Relaxed structures: Ti2VPtN

In Ti2VPtN, a fraction x of the V atoms was replaced by Fe. Every composition used one cell of 15 atoms with 3 of these sites, and the atoms and the lattice relaxed.

Ti2VPtN (Cmmm), relaxed in r2SCAN (VASP):
{"group": "Cmmm", "cell": {"a": 5.834, "b": 5.836, "c": 3.843}, "sites": [["N", "2d", 0, 0, 0.5], ["Pt", "2b", 0, 0.5, 0], ["Ti", "4f", 0.25, 0.25, 0.5], ["V", "2a", 0, 0, 0]]}

Ti2VPtN (started in Cmmm), relaxed in PBEsol (VASP) (doubtful: it relaxed to a cell whose proportions differ from the given one's by over 8%):
{"group": "P4/mmm", "cell": {"a": 4.088, "c": 3.829}, "sites": [["N", "1b", 0, 0, 0.5], ["Pt", "1c", 0.5, 0.5, 0], ["Ti", "2e", 0, 0.5, 0.5], ["V", "1a", 0, 0, 0]]}

Ti6V2FePt3N3 (C2/m), spin-polarized, relaxed in PBEsol (VASP) (doubtful: it relaxed to a cell whose proportions differ from the given one's by over 8%):
{"group": "C2/m", "cell": {"a": 9.548, "b": 5.738, "c": 6.917, "beta": 93.72}, "sites": [["Fe", "2a", 0, 0, 0], ["N", "2d", 0, 0.5, 0.5], ["N", "4i", 0.1628, 0, 0.1641], ["Pt", "2b", 0, 0.5, 0], ["Pt", "4i", 0.1724, 0, 0.663], ["Ti", "4e", 0.25, 0.25, 0], ["Ti", "8j", 0.0668, 0.2483, 0.3192], ["V", "4i", 0.1784, 0.5, 0.6484]]}

Ti6VFe2Pt3N3 (C2/m), spin-polarized, relaxed in PBEsol (VASP) (doubtful: it relaxed to a cell whose proportions differ from the given one's by over 8%):
{"group": "C2/m", "cell": {"a": 9.448, "b": 5.727, "c": 6.875, "beta": 93.96}, "sites": [["Fe", "4i", 0.1644, 0, 0.1734], ["N", "2a", 0, 0, 0], ["N", "4i", 0.1688, 0.5, 0.6701], ["Pt", "2c", 0, 0, 0.5], ["Pt", "4i", 0.162, 0.5, 0.171], ["Ti", "4f", 0.25, 0.25, 0.5], ["Ti", "8j", 0.0938, 0.2469, 0.8456], ["V", "2d", 0, 0.5, 0.5]]}

Ti2FePtN (Cmmm), spin-polarized, relaxed in r2SCAN (VASP):
{"group": "Cmmm", "cell": {"a": 5.836, "b": 5.84, "c": 3.764}, "sites": [["Fe", "2a", 0, 0, 0], ["N", "2d", 0, 0, 0.5], ["Pt", "2b", 0, 0.5, 0], ["Ti", "4f", 0.25, 0.25, 0.5]]}

Ti2FePtN (Cmmm), spin-polarized, relaxed in PBEsol (VASP) (doubtful: it relaxed to a cell whose proportions differ from the given one's by over 8%):
{"group": "Cmmm", "cell": {"a": 5.734, "b": 5.736, "c": 3.716}, "sites": [["Fe", "2a", 0, 0, 0], ["N", "2d", 0, 0, 0.5], ["Pt", "2b", 0, 0.5, 0], ["Ti", "4f", 0.25, 0.25, 0.5]]}
